Relaxed structures: ZrTi3O8

Hydrostatic pressure was applied to ZrTi3O8. The atoms and the lattice relaxed at each pressure.

ZrTi3O8 (C2/m), at 3 GPa, relaxed in LDA (VASP):
{"group": "C2/m", "cell": {"a": 9.139, "b": 6.004, "c": 4.612, "beta": 90.48}, "sites": [["O", "4i", 0.1513, 0.5, 0.6741], ["O", "4i", 0.1546, 0, 0.7007], ["O", "8j", 0.1018, 0.2342, 0.199], ["Ti", "2a", 0, 0, 0], ["Ti", "4f", 0.25, 0.25, 0.5], ["Zr", "2b", 0, 0.5, 0]]}

ZrTi3O8 (C2/m), at 6 GPa, relaxed in LDA (VASP):
{"group": "C2/m", "cell": {"a": 9.075, "b": 5.99, "c": 4.6, "beta": 90.46}, "sites": [["O", "4i", 0.1497, 0.5, 0.6713], ["O", "4i", 0.1533, 0, 0.6988], ["O", "8j", 0.1033, 0.2341, 0.1967], ["Ti", "2a", 0, 0, 0], ["Ti", "4f", 0.25, 0.25, 0.5], ["Zr", "2b", 0, 0.5, 0]]}

ZrTi3O8 (C2/m), at 12 GPa, relaxed in LDA (VASP):
{"group": "C2/m", "cell": {"a": 8.854, "b": 5.955, "c": 4.61, "beta": 90.4}, "sites": [["O", "4i", 0.1412, 0.5, 0.6553], ["O", "4i", 0.1448, 0, 0.684], ["O", "8j", 0.112, 0.2342, 0.1812], ["Ti", "2a", 0, 0, 0], ["Ti", "4f", 0.25, 0.25, 0.5], ["Zr", "2b", 0, 0.5, 0]]}
